Relaxed structures: Fe2OF3

The crystal structure of Fe2OF3 was changed from Amm2 to Cmcm or Pmn21. The composition was held, and the atoms and the lattice relaxed within each structure's symmetry.

Fe2OF3 (Amm2), spin-polarized, relaxed in PBE (VASP) (doubtful):
{"group": "Amm2", "cell": {"a": 12.436, "b": 7.015, "c": 6.6}, "sites": [["F", "2a", 0, 0, 0.2772], ["F", "2b", 0.5, 0, 0.7095], ["F", "4c", 0.2528, 0, 0.7133], ["F", "8f", 0.1227, 0.1936, 0.9933], ["F", "8f", 0.3753, 0.201, 0.0046], ["Fe", "2a", 0, 0, 0.9547], ["Fe", "2b", 0.5, 0, 0.0196], ["Fe", "4c", 0.1228, 0, 0.498], ["Fe", "4c", 0.2527, 0, 0.0263], ["Fe", "4c", 0.3736, 0, 0.478], ["O", "2a", 0, 0, 0.6764], ["O", "2b", 0.5, 0, 0.311], ["O", "4c", 0.2451, 0, 0.3146]]}

Fe2OF3 (Pmn21), spin-polarized, not the ground state, relaxed in PBE (VASP) (doubtful: the cells may be in different spin or electronic states, so their differences needn't come from the stated change):
{"group": "Pmn2_1", "cell": {"a": 3.108, "b": 9.643, "c": 4.824}, "sites": [["F", "2a", 0, 0.0169, 0.2848], ["F", "2a", 0, 0.2208, 0.7004], ["F", "2a", 0, 0.5317, 0.3093], ["Fe", "2a", 0, 0.3639, 0.0352], ["Fe", "2a", 0, 0.8667, 0.9715], ["O", "2a", 0, 0.723, 0.6987]]}
